Monoclinic Mg2VO3 from first principles

The starting structure is a calculated one from the Open Quantum Materials Database.

How was it computed?
The geometry is from PBEsol (our DFT code, 420 eV cutoff) under symmetry constraints. Single-point runs followed with vdW-DF-cx+U (VASP; U = 3.25 eV on V d). Values from the hybrid HSE06 (our DFT code) follow a separate relaxation.

Computing times, on virtual CPUs of a shared AMD EPYC server
Method | k-points | One run
PBEsol (our DFT code) | 11×7×11 | 59 s on 2 CPUs
vdW-DF-cx+U (VASP) | 11×7×11 | not given
MS1 (VASP) | 11×7×11 | not given
r2SCAN (our DFT code) | 11×7×11 | 57 s on 2 CPUs
HSE06 (our DFT code) | 10×7×10 | 42 s on 16 CPUs
HSE12 (our DFT code) | 10×7×10 | 58 s on 16 CPUs
PBEsol+DMFT (w2dynamics) | 16×16×6 | not given
One run is the wall time to compute the 12-atom cell from scratch, at fixed geometry with those k-points, plus any analysis of its bands, orbitals and charges, which differs between methods. DMFT's k-points and times are for primitive cells, which can have fewer atoms, and one run covers its bands and all the iterations of its loop.

Bulk Mg2VO3 was computed with one antiparallel order, which can lower its symmetry. At its relaxed geometry under PBEsol, the parallel order ends about 275 meV per magnetic atom higher, and no other order was tried.

Where are the atoms?
The crystal is monoclinic (C2/m). Its 12-atom cell in POSCAR format:
Mg2VO3
1.0
2.9971 0 0
0 5.0225 -0.0196
-1.4986 2.4839 7.4189
O Mg V
6 4 2
Direct
0.25 0.75 0.5
0.4124 0.9253 0.8247
0.5876 0.0747 0.1753
0.75 0.25 0.5
0.9124 0.4253 0.8247
0.0876 0.5747 0.1753
0.1678 0.1631 0.3355
0.8322 0.8369 0.6645
0.6678 0.6631 0.3355
0.3322 0.3369 0.6645
0 0 0
0.5 0.5 0

What does the calculation predict?
Band gap (eV): PBEsol gives 0.14, HSE06 gives 2.77, vdW-DF-cx+U gives 1.99
Formation energy (eV/atom): PBEsol gives −2.393, HSE06 gives −2.701
Volume per atom (Å³): PBEsol gives 9.32, HSE06 gives 9.49
Bulk modulus (GPa): PBEsol gives 167

The hybrid HSE12 in our DFT code disagrees on the band gap, giving 3.47 eV. Dynamical mean-field theory (PBEsol+DMFT in w2dynamics; U = 5.8 eV and J = 0.64 eV on V d; a static U of 8 eV on O p) describes the paramagnet at 600 K. Such results depend on U and J, and a gap is typically 0.6 eV off. The paramagnet is an insulator, whose states are 91% V d just below the gap and 91% just above. It has a gap of about 2.9 eV and unscreened d moments of up to 2.9 μB.

What is known of its stability?
At 0 K, PBEsol finds it unstable, with imaginary vibration at the zone centre (down to 122i cm⁻¹), though r2SCAN in our DFT code finds no imaginary vibration at the zone centre. The machine-learned potential CHGNet 0.3.0 relaxes the crystal into a higher symmetry, or very nearly so.